Computed properties of HfZr4Se7Te3 (P3m1)

The starting structure is that of ZrSe2 (P-3m1), with 1/5 of the Zr replaced by Hf and 3/10 of the Se replaced by Te in one ordered arrangement.

We optimised the atoms and lattice with plane-wave r2SCAN+D3(BJ) in our DFT code, keeping the symmetry. For comparison we relaxed it with rVV10 (our DFT code), the hybrid HSE06+D3(BJ) (our DFT code) and LDA (GPAW).

Computing times, on virtual CPUs of a shared AMD EPYC server
Method | k-points | One run
r2SCAN+D3(BJ) (our DFT code) | 9×9×1 | 2.3 min on 1 CPU
r2SCAN+D3(BJ) (VASP) | 9×9×1 | not given
rVV10 (our DFT code) | 9×9×1 | 84 s on 1 CPU
LDA (GPAW) | 9×9×1 | not given
r2SCAN+D3(BJ)-ATM (our DFT code) | 9×9×1 | 1.8 min on 1 CPU
SCAN+rVV10 (VASP) | 9×9×1 | not given
HSEsol+SOC (our DFT code) | 9×9×1 | 12 min on 16 CPUs
HSE06+D3(BJ) (our DFT code) | 9×9×1 | 2.3 min on 8 CPUs
One run is the wall time to compute the 15-atom cell from scratch, at fixed geometry with those k-points, plus any analysis of its bands, orbitals and charges, which differs between methods.

HSE06+D3(BJ) (our DFT code): In tests on layered crystals, this functional made a layer's own lattice about 1% too small, and put the layers about 3% too close. HSE06+D3(BJ) tends to make a metal's bands too wide and its moments too large, so a GGA is often nearer to measurement. The density of states is a broadened average over interpolated bands, and can be 20% or more from the value at the Fermi level itself. A review of the runs doubts the density of states, as the average over energy may be far from the value at the Fermi level itself, and can even change the other way.

The crystal is trigonal (P3m1). Its primitive cell in POSCAR format:
HfZr4Se7Te3
1.0
3.8293 0 0
-1.9147 3.3163 0
0 0 31.9585
Se Zr Te Hf
7 4 3 1
Direct
0.6667 0.3333 0.1518
0.3333 0.6667 0.2472
0.6667 0.3333 0.5486
0.3333 0.6667 0.4537
0.6667 0.3333 0.7534
0.6667 0.3333 0.9454
0.3333 0.6667 0.8504
0 0 0.9921
0 0 0.4068
0 0 0.5955
0 0 0.8019
0.3333 0.6667 0.0511
0.6667 0.3333 0.3479
0.3333 0.6667 0.6544
0 0 0.1995

Formation energy (eV/atom): r2SCAN+D3(BJ) gives −1.410, rVV10 gives −1.160, HSE06+D3(BJ) gives −1.386, LDA gives −1.216
Bulk modulus (GPa): rVV10 gives 32
Density of states within 0.4 eV of E_F (states/eV per atom): r2SCAN+D3(BJ) gives 0.20, rVV10 gives 0.27, HSE06+D3(BJ) gives 0.16, LDA gives 0.27
Shear modulus (GPa): rVV10 gives 20